Crystal record: Hf4ZnSn (C2/m)

The starting structure is that of Hf2Tl (I4/mmm), with Tl replaced by equal parts of Zn and Sn in one ordered arrangement.

How was it computed?
We optimised the atoms and lattice with plane-wave PBEsol in GPAW, keeping the symmetry. For comparison we relaxed it with the machine-learned potential PET-OMat-S.

Computing times, on virtual CPUs of a shared server
Method | k-points | One run
PBEsol (GPAW) | 10×10×6 | 2.7 min on 6 CPUs
PET-OMat-S | n/a | under 1 s on 1 CPU
One run is the wall time to compute the 6-atom cell from scratch, at fixed geometry with those k-points, plus any analysis of its bands, orbitals and charges, which differs between methods.

The density of states is a broadened average over interpolated bands, and can be 20% or more from the value at the Fermi level itself.

Where are the atoms?
The crystal is monoclinic (C2/m). Its primitive cell in extended XYZ format, in Å:
6
Lattice="5.3153 -1.8217 0.0376 5.3153 1.8217 0.0376 -2.0413 0 6.2496" pbc="T T T"
Zn 4.295 0 3.162
Sn 5.315 0 0.038
Hf 8.505 0 1.185
Hf 0.084 0 5.14
Hf 7.612 0 4.168
Hf 0.978 0 2.157

What is known of its stability?
At 0 K, PET-OMat-S finds no imaginary vibration in a supercell of 48 atoms.

What does the calculation predict?
Method | Formation energy (eV/atom) | Volume per atom (Å³) | Bulk modulus (GPa) | Density of states at E_F (states/eV per atom)
PBEsol | −0.258 | 20.22 | n/a | 0.46
PET-OMat-S | −0.218 | 20.95 | 105 | n/a

It has no band gap in PBEsol, and the states at the Fermi level are mainly Hf d.